Relaxed structures: SrAl

In SrAl, every Sr atom was replaced by Ca or La. Each began in the structure of SrAl, and the atoms and the lattice relaxed within its symmetry.

SrAl (P63/mmc), relaxed in r2SCAN (our DFT code):
{"group": "P6_3/mmc", "cell": {"a": 4.502, "c": 16.962}, "sites": [["Al", "2b", 0, 0, 0.25], ["Al", "2c", "1/3", "2/3", 0.25], ["Sr", "4f", "1/3", "2/3", 0.6152]]}

SrAl (P63/mmc), relaxed in BEEF-vdW (VASP):
{"group": "P6_3/mmc", "cell": {"a": 4.498, "c": 16.864}, "sites": [["Al", "2b", 0, 0, 0.25], ["Al", "2c", "1/3", "2/3", 0.25], ["Sr", "4f", "1/3", "2/3", 0.6138]]}

SrAl (P63/mmc), relaxed in PBEsol+D3(BJ) (GPAW):
{"group": "P6_3/mmc", "cell": {"a": 4.426, "c": 16.095}, "sites": [["Al", "2b", 0, 0, 0.25], ["Al", "2c", "1/3", "2/3", 0.25], ["Sr", "4f", "1/3", "2/3", 0.6109]]}

SrAl (P63/mmc), relaxed in HSE06 (our DFT code):
{"group": "P6_3/mmc", "cell": {"a": 4.505, "c": 16.923}, "sites": [["Al", "2b", 0, 0, 0.25], ["Al", "2c", "1/3", "2/3", 0.25], ["Sr", "4f", "1/3", "2/3", 0.6151]]}

CaAl (P63/mmc), relaxed in r2SCAN (our DFT code):
{"group": "P6_3/mmc", "cell": {"a": 4.409, "c": 15.108}, "sites": [["Al", "2b", 0, 0, 0.25], ["Al", "2c", "1/3", "2/3", 0.25], ["Ca", "4f", "1/3", "2/3", 0.612]]}

CaAl (P63/mmc), relaxed in PBEsol (our DFT code):
{"group": "P6_3/mmc", "cell": {"a": 4.425, "c": 14.117}, "sites": [["Al", "2b", 0, 0, 0.25], ["Al", "2c", "1/3", "2/3", 0.25], ["Ca", "4f", "1/3", "2/3", 0.6084]]}

CaAl (P63/mmc), relaxed in BEEF-vdW (VASP):
{"group": "P6_3/mmc", "cell": {"a": 4.44, "c": 14.596}, "sites": [["Al", "2b", 0, 0, 0.25], ["Al", "2c", "1/3", "2/3", 0.25], ["Ca", "4f", "1/3", "2/3", 0.6084]]}

CaAl (P63/mmc), relaxed in HSE06 (our DFT code):
{"group": "P6_3/mmc", "cell": {"a": 4.4, "c": 15.377}, "sites": [["Al", "2b", 0, 0, 0.25], ["Al", "2c", "1/3", "2/3", 0.25], ["Ca", "4f", "1/3", "2/3", 0.6123]]}

LaAl (P63/mmc), relaxed in r2SCAN (our DFT code):
{"group": "P6_3/mmc", "cell": {"a": 4.666, "c": 11.3}, "sites": [["Al", "2b", 0, 0, 0.25], ["Al", "2c", "1/3", "2/3", 0.25], ["La", "4f", "1/3", "2/3", 0.5897]]}

LaAl (P63/mmc), relaxed in PBEsol (our DFT code):
{"group": "P6_3/mmc", "cell": {"a": 4.639, "c": 10.823}, "sites": [["Al", "2b", 0, 0, 0.25], ["Al", "2c", "1/3", "2/3", 0.25], ["La", "4f", "1/3", "2/3", 0.5861]]}

LaAl (P63/mmc), relaxed in BEEF-vdW (VASP):
{"group": "P6_3/mmc", "cell": {"a": 4.676, "c": 11.41}, "sites": [["Al", "2b", 0, 0, 0.25], ["Al", "2c", "1/3", "2/3", 0.25], ["La", "4f", "1/3", "2/3", 0.5912]]}

LaAl (P63/mmc), relaxed in HSE06 (our DFT code):
{"group": "P6_3/mmc", "cell": {"a": 4.653, "c": 11.564}, "sites": [["Al", "2b", 0, 0, 0.25], ["Al", "2c", "1/3", "2/3", 0.25], ["La", "4f", "1/3", "2/3", 0.5926]]}

LaAl (P63/mmc), held on the lattice of SrAl, relaxed in r2SCAN (our DFT code):
{"group": "P6_3/mmc", "cell": {"a": 4.502, "c": 16.956}, "sites": [["Al", "2b", 0, 0, 0.25], ["Al", "2c", "1/3", "2/3", 0.25], ["La", "4f", "1/3", "2/3", 0.6242]]}

LaAl (P63/mmc), held on the lattice of SrAl, relaxed in PBEsol (our DFT code):
{"group": "P6_3/mmc", "cell": {"a": 4.463, "c": 16.599}, "sites": [["Al", "2b", 0, 0, 0.25], ["Al", "2c", "1/3", "2/3", 0.25], ["La", "4f", "1/3", "2/3", 0.622]]}

LaAl (P63/mmc), held on the lattice of SrAl, relaxed in BEEF-vdW (VASP):
{"group": "P6_3/mmc", "cell": {"a": 4.498, "c": 16.864}, "sites": [["Al", "2b", 0, 0, 0.25], ["Al", "2c", "1/3", "2/3", 0.25], ["La", "4f", "1/3", "2/3", 0.622]]}

LaAl (P63/mmc), held on the lattice of SrAl, relaxed in HSE06 (our DFT code):
{"group": "P6_3/mmc", "cell": {"a": 4.505, "c": 16.925}, "sites": [["Al", "2b", 0, 0, 0.25], ["Al", "2c", "1/3", "2/3", 0.25], ["La", "4f", "1/3", "2/3", 0.623]]}
